Computed properties of Ni4AsN7 (R3)

This crystal was derived from PdN2 (Pa-3) by replacing 12.5% of the N by As in an ordered pattern, then replacing Pd by Ni.

Method
r2SCAN: meta-GGA DFT (VASP), gave the structure
PBEsol: plane-wave DFT (VASP), relaxed for itself

Computing times, on virtual CPUs of a shared Intel Xeon server
Method | k-points | One run
r2SCAN (VASP) | 7×7×7 | 4.1 min on 4 CPUs
PBEsol (VASP) | 7×7×7 | 3 min on 1 CPU
One run is the wall time to compute the 12-atom cell from scratch, at fixed geometry with those k-points, plus any analysis of its bands, orbitals and charges, which differs between methods.

The properties listed below are for a state with no moment on Ni.

Structure
The crystal is trigonal (R3). Its primitive cell in fractional coordinates:
a, b, c = 4.828, 4.828, 4.828 Å; α, β, γ = 90.11°, 90.11°, 90.11°
As 0.4043 0.4043 0.4043
N 0.6142 0.6142 0.6142
N 0.0741 0.58 0.9195
N 0.9205 0.4239 0.0612
N 0.9195 0.0741 0.58
N 0.0612 0.9205 0.4239
N 0.58 0.9195 0.0741
N 0.4239 0.0612 0.9205
Ni 0.9971 0.9971 0.9971
Ni 0.5108 0.9769 0.5175
Ni 0.5175 0.5108 0.9769
Ni 0.9769 0.5175 0.5108

Properties
Property | Method and value
Formation energy (eV/atom) | r2SCAN gives 0.322, PBEsol gives 0.277
Volume per atom (Å³) | r2SCAN gives 9.38, PBEsol gives 9.11

It has no band gap in r2SCAN. The machine-learned potential SevenNet-0 has no result, as it relaxes the parent to another structure.

Stability
In r2SCAN it is unstable against its elements.